Tetragonal La2Ni2AlSi from first principles

This crystal was modelled from La2Co2GeSi (P4mm) by replacing Ge by Al, then replacing Co by Ni.

The geometry is from r2SCAN (our DFT code, 500 eV cutoff) under symmetry constraints. Values from the hybrid HSE06 (our DFT code), PBEsol (our DFT code) and the machine-learned potential PET-OMat-S follow a separate relaxation.

Computing times, on virtual CPUs of a shared AMD EPYC server
Method | k-points | One run
r2SCAN (our DFT code) | 10×10×6 | 90 s on 1 CPU
PBEsol (our DFT code) | 10×10×6 | 45 s on 1 CPU
r2SCAN (our DFT code, second run) | 10×10×6 | 41 s on 1 CPU
HSE06 (our DFT code) | 8×8×5 | 67 s on 4 CPUs
PET-OMat-S | n/a | under 1 s on 1 CPU
One run is the wall time to compute the 6-atom cell from scratch, at fixed geometry with those k-points, plus any analysis of its bands, orbitals and charges, which differs between methods.

The properties listed below are for a state with no moment on Ni. HSE06 tends to make a metal's bands too wide and its moments too large, so a GGA is often nearer to measurement. The density of states is a broadened average over interpolated bands, and can be 20% or more from the value at the Fermi level itself.

Property | Method and value
Formation energy (eV/atom) | r2SCAN gives −0.603, HSE06 gives −0.630, PBEsol gives −0.602, PET-OMat-S gives −0.585
Volume per atom (Å³) | r2SCAN gives 21.01, HSE06 gives 21.00, PBEsol gives 20.13, PET-OMat-S gives 20.91
Bulk modulus (GPa) | HSE06 gives 55, PBEsol gives 64, PET-OMat-S gives 56
Density of states at E_F (states/eV per atom) | r2SCAN gives 0.58, HSE06 gives 0.45, PBEsol gives 0.63
Shear modulus (GPa) | HSE06 gives 24, PBEsol gives 24, PET-OMat-S gives 21
Debye temperature from elasticity (K) | HSE06 gives 241, PBEsol gives 241, PET-OMat-S gives 228

It has no band gap in r2SCAN, and the states at the Fermi level are mainly La d and Ni d. It has none in HSE06 either. RPA@r2SCAN in the program VASP has no result, as it didn't converge within the allowed steps.

At 0 K, r2SCAN finds no imaginary vibration at the zone centre.

The crystal is tetragonal, P4mm (No. 99), with a = 4.186 Å, c = 7.193 Å. Its sites are Si 1b (1/2, 1/2, 0.846); Ni 2c (0, 1/2, 0.697); Al 1a (0, 0, 0.524); La 1a (0, 0, 0.994), 1b (1/2, 1/2, 0.376).